Relaxed structures: CrPd3Cu3

Films of CrPd3Cu3 with (0001) faces were cut to different thicknesses. Each has the bulk's composition, and bare surfaces. Indices refer to the conventional cell of the ordered crystal (P63/m). The in-plane lattice was held at the bulk's, and all atoms relaxed.

CrPd3Cu3 (P63/m), spin-polarized, not the ground state, relaxed in r2SCAN:
{"group": "P6_3/m", "cell": {"a": 7.024, "c": 4.44}, "sites": [["Cr", "2d", "1/3", "2/3", 0.75], ["Cu", "6h", 0.1007, 0.6222, 0.25], ["Pd", "6h", 0.0462, 0.7946, 0.75]]}

The (0001) surface of CrPd3Cu3 (P63/m), 4.4 Å film, spin-polarized, not the ground state, relaxed in PBEsol:
14
Lattice="6.952 0 0 -3.476 6.0206 0 0 0 15.1992" pbc="T T F"
Pd 1.575 0.321 6.505
Pd 5.887 1.204 6.505
Cr 3.476 2.007 6.527
Cu 0.944 2.888 6.539
Cu -1.447 3.759 6.539
Pd 2.966 4.496 6.505
Cu 0.503 5.394 6.539
Cu 2.973 0.627 8.66
Pd 0.51 1.525 8.694
Cu 4.923 2.261 8.66
Cu 2.532 3.132 8.66
Cr 0 4.014 8.672
Pd -2.411 4.817 8.694
Pd 1.901 5.7 8.694

The (0001) surface of CrPd3Cu3 (P63/m), 4.4 Å film, spin-polarized, not the ground state, relaxed in r2SCAN:
14
Lattice="7.0241 0 0 -3.512 6.083 0 0 0 15.1992" pbc="T T F"
Cr 3.512 2.028 6.427
Pd 1.589 0.304 6.493
Pd 5.967 1.224 6.493
Pd 2.981 4.555 6.493
Cu 0.945 2.925 6.569
Cu -1.451 3.802 6.569
Cu 0.506 5.439 6.569
Cu 3.006 0.644 8.63
Cu 4.963 2.281 8.63
Cu 2.567 3.158 8.63
Pd 0.531 1.528 8.706
Pd -2.455 4.859 8.706
Pd 1.923 5.779 8.706
Cr 0 4.055 8.773

The (0001) surface of CrPd3Cu3 (P63/m), 6.6 Å film, spin-polarized, not the ground state, relaxed in PBEsol:
21
Lattice="6.952 0 0 -3.476 6.0206 0 0 0 17.3985" pbc="T T F"
Pd 1.575 0.316 6.498
Pd 5.891 1.206 6.498
Cr 3.476 2.007 6.527
Cu 0.947 2.893 6.542
Cu -1.444 3.754 6.542
Pd 2.962 4.498 6.498
Cu 0.497 5.394 6.542
Cu 2.96 0.612 8.699
Pd 0.522 1.532 8.699
Cu 4.942 2.258 8.699
Cu 2.526 3.151 8.699
Cr 0 4.014 8.699
Pd -2.41 4.803 8.699
Pd 1.889 5.707 8.699
Pd 1.575 0.316 10.901
Pd 5.891 1.206 10.901
Cr 3.476 2.007 10.871
Cu 0.947 2.893 10.856
Cu -1.444 3.754 10.856
Pd 2.962 4.498 10.901
Cu 0.497 5.394 10.856

The (0001) surface of CrPd3Cu3 (P63/m), 6.6 Å film, spin-polarized, not the ground state, relaxed in r2SCAN:
21
Lattice="7.0241 0 0 -3.512 6.083 0 0 0 17.3985" pbc="T T F"
Pd 1.594 0.295 6.485
Pd 5.971 1.233 6.485
Cr 3.512 2.028 6.478
Cu 0.954 2.922 6.528
Cu -1.458 3.796 6.528
Pd 2.97 4.555 6.485
Cu 0.504 5.448 6.528
Cu 2.987 0.614 8.699
Pd 0.553 1.538 8.699
Cu 4.999 2.28 8.699
Cu 2.551 3.189 8.699
Cr 0 4.055 8.699
Pd -2.457 4.835 8.699
Pd 1.904 5.793 8.699
Pd 1.594 0.295 10.913
Pd 5.971 1.233 10.913
Cr 3.512 2.028 10.92
Cu 0.954 2.922 10.87
Cu -1.458 3.796 10.87
Pd 2.97 4.555 10.913
Cu 0.504 5.448 10.87

The (0001) surface of CrPd3Cu3 (P63/m), 8.8 Å film, spin-polarized, not the ground state, relaxed in PBEsol:
28
Lattice="6.952 0 0 -3.476 6.0206 0 0 0 19.5977" pbc="T T F"
Pd 1.578 0.319 6.499
Pd 5.887 1.207 6.499
Cr 3.476 2.007 6.526
Cu 0.946 2.895 6.541
Cu -1.442 3.754 6.541
Pd 2.963 4.495 6.499
Cu 0.496 5.392 6.541
Cu 2.973 0.615 8.699
Pd 0.521 1.529 8.698
Cu 4.933 2.268 8.699
Cu 2.522 3.138 8.699
Cr 0 4.014 8.705
Pd -2.412 4.805 8.698
Pd 1.891 5.707 8.698
Pd 1.585 0.314 10.9
Pd 5.888 1.216 10.9
Cr 3.476 2.007 10.893
Cu 0.954 2.882 10.899
Cu -1.457 3.753 10.899
Pd 2.955 4.491 10.9
Cu 0.503 5.406 10.899
Cu 2.98 0.628 13.057
Pd 0.513 1.526 13.099
Cu 4.918 2.267 13.057
Cu 2.53 3.125 13.057
Cr 0 4.014 13.071
Pd -2.411 4.814 13.099
Pd 1.898 5.702 13.099

The (0001) surface of CrPd3Cu3 (P63/m), 8.8 Å film, spin-polarized, not the ground state, relaxed in r2SCAN:
28
Lattice="7.0241 0 0 -3.512 6.083 0 0 0 19.5977" pbc="T T F"
Pd 1.593 0.294 6.475
Pd 5.973 1.233 6.475
Cr 3.512 2.028 6.452
Cu 0.951 2.926 6.528
Cu -1.454 3.796 6.528
Pd 2.97 4.557 6.475
Cu 0.502 5.444 6.528
Cu 2.998 0.613 8.671
Pd 0.558 1.532 8.694
Cu 4.995 2.29 8.671
Cu 2.543 3.18 8.671
Cr 0 4.055 8.72
Pd -2.464 4.834 8.694
Pd 1.906 5.8 8.694
Pd 1.606 0.283 10.904
Pd 5.976 1.249 10.904
Cr 3.512 2.028 10.877
Cu 0.969 2.903 10.926
Cu -1.483 3.793 10.926
Pd 2.954 4.551 10.904
Cu 0.514 5.471 10.926
Cu 3.01 0.639 13.069
Pd 0.542 1.526 13.123
Cu 4.966 2.287 13.069
Cu 2.561 3.157 13.069
Cr 0 4.055 13.146
Pd -2.461 4.851 13.123
Pd 1.919 5.789 13.123

The (0001) surface of CrPd3Cu3 (P63/m), 11.0 Å film, spin-polarized, not the ground state, relaxed in PBEsol:
35
Lattice="6.952 0 0 -3.476 6.0206 0 0 0 21.797" pbc="T T F"
Pd 1.576 0.317 6.499
Pd 5.89 1.206 6.499
Cr 3.476 2.007 6.524
Cu 0.947 2.894 6.545
Cu -1.443 3.754 6.545
Pd 2.963 4.498 6.499
Cu 0.496 5.394 6.545
Cu 2.972 0.616 8.697
Pd 0.518 1.531 8.699
Cu 4.932 2.266 8.697
Cu 2.523 3.138 8.697
Cr 0 4.014 8.705
Pd -2.409 4.807 8.699
Pd 1.891 5.703 8.699
Pd 1.581 0.314 10.898
Pd 5.89 1.212 10.898
Cr 3.476 2.007 10.898
Cu 0.958 2.888 10.898
Cu -1.454 3.747 10.898
Pd 2.958 4.495 10.898
Cu 0.496 5.406 10.898
Cu 2.972 0.616 13.1
Pd 0.518 1.531 13.098
Cu 4.932 2.266 13.1
Cu 2.523 3.138 13.1
Cr 0 4.014 13.092
Pd -2.409 4.807 13.098
Pd 1.891 5.703 13.098
Pd 1.576 0.317 15.298
Pd 5.89 1.206 15.298
Cr 3.476 2.007 15.273
Cu 0.947 2.894 15.252
Cu -1.443 3.754 15.252
Pd 2.963 4.498 15.298
Cu 0.496 5.394 15.252

The (0001) surface of CrPd3Cu3 (P63/m), 11.0 Å film, spin-polarized, not the ground state, relaxed in r2SCAN:
35
Lattice="7.0241 0 0 -3.512 6.083 0 0 0 21.797" pbc="T T F"
Cr 3.512 2.028 6.448
Pd 1.592 0.293 6.464
Pd 5.974 1.232 6.464
Cu 0.954 2.924 6.518
Cu -1.457 3.795 6.518
Pd 2.97 4.558 6.464
Cu 0.503 5.447 6.518
Cu 2.998 0.615 8.667
Pd 0.555 1.533 8.682
Cu 4.992 2.289 8.667
Cu 2.546 3.179 8.667
Cr 0 4.055 8.701
Pd -2.462 4.836 8.682
Pd 1.907 5.797 8.682
Pd 1.603 0.28 10.898
Pd 5.98 1.248 10.898
Cr 3.512 2.028 10.898
Cu 0.978 2.904 10.898
Cu -1.486 3.784 10.898
Pd 2.953 4.554 10.898
Cu 0.508 5.478 10.898
Cu 2.998 0.615 13.13
Pd 0.555 1.533 13.115
Cu 4.992 2.289 13.13
Cu 2.546 3.179 13.13
Cr 0 4.055 13.096
Pd -2.462 4.836 13.115
Pd 1.907 5.797 13.115
Pd 1.592 0.293 15.333
Pd 5.974 1.232 15.333
Cr 3.512 2.028 15.349
Cu 0.954 2.924 15.279
Cu -1.457 3.795 15.279
Pd 2.97 4.558 15.333
Cu 0.503 5.447 15.279
